HfTi2V2N5 (R3m)

HfTi2V2N5 was modelled from HfTi2Nb2N5 (R3m; itself made from TiN by substitution) by replacing Nb by V.

The geometry is from PBE (VASP, 520 eV cutoff) under symmetry constraints. Values from the machine-learned potential MACE-MPA-0 follow a separate relaxation.

Computing times, on virtual CPUs of a shared server
Method | k-points | One run
PBE (VASP) | 11×11×11 | 1.9 min on 6 CPUs
MACE-MPA-0 | n/a | under 1 s on 1 CPU
One run is the wall time to compute the 10-atom cell from scratch, at fixed geometry with those k-points, plus any analysis of its bands, orbitals and charges, which differs between methods.

The density of states is a broadened average over interpolated bands, and can be 20% or more from the value at the Fermi level itself. In a related crystal, the density of states at E_F still moved on a denser k-mesh.

Formation energy (eV/atom): PBE gives −1.407, MACE-MPA-0 gives −1.461
Volume per atom (Å³): PBE gives 9.69, MACE-MPA-0 gives 9.72
Bulk modulus (GPa): MACE-MPA-0 gives 239
Density of states at E_F (states/eV per atom): PBE gives 0.59

It has no band gap in PBE, and the states at the Fermi level are mainly V d and Ti d.

At 0 K, MACE-MPA-0 finds no imaginary vibration in a supercell of 40 atoms.

The crystal is trigonal (R3m). Its primitive cell in JSON:
{"lattice_angstrom": [[0.0, 1.5117, -2.6183], [0.0, 1.5117, 2.6183], [12.2358, -1.5117, -0.8728]], "species": ["N", "N", "N", "N", "N", "Ti", "Ti", "V", "V", "Hf"], "fractional": [[0.6974, 0.3949, 0.0923], [0.0982, 0.1964, 0.2946], [0.5049, 0.0098, 0.5147], [0.9016, 0.8032, 0.7048], [0.2979, 0.5958, 0.8938], [0.9976, 0.9952, 0.9928], [0.3975, 0.795, 0.1925], [0.2032, 0.4064, 0.6095], [0.6, 0.2, 0.8], [0.8017, 0.6034, 0.4051]]}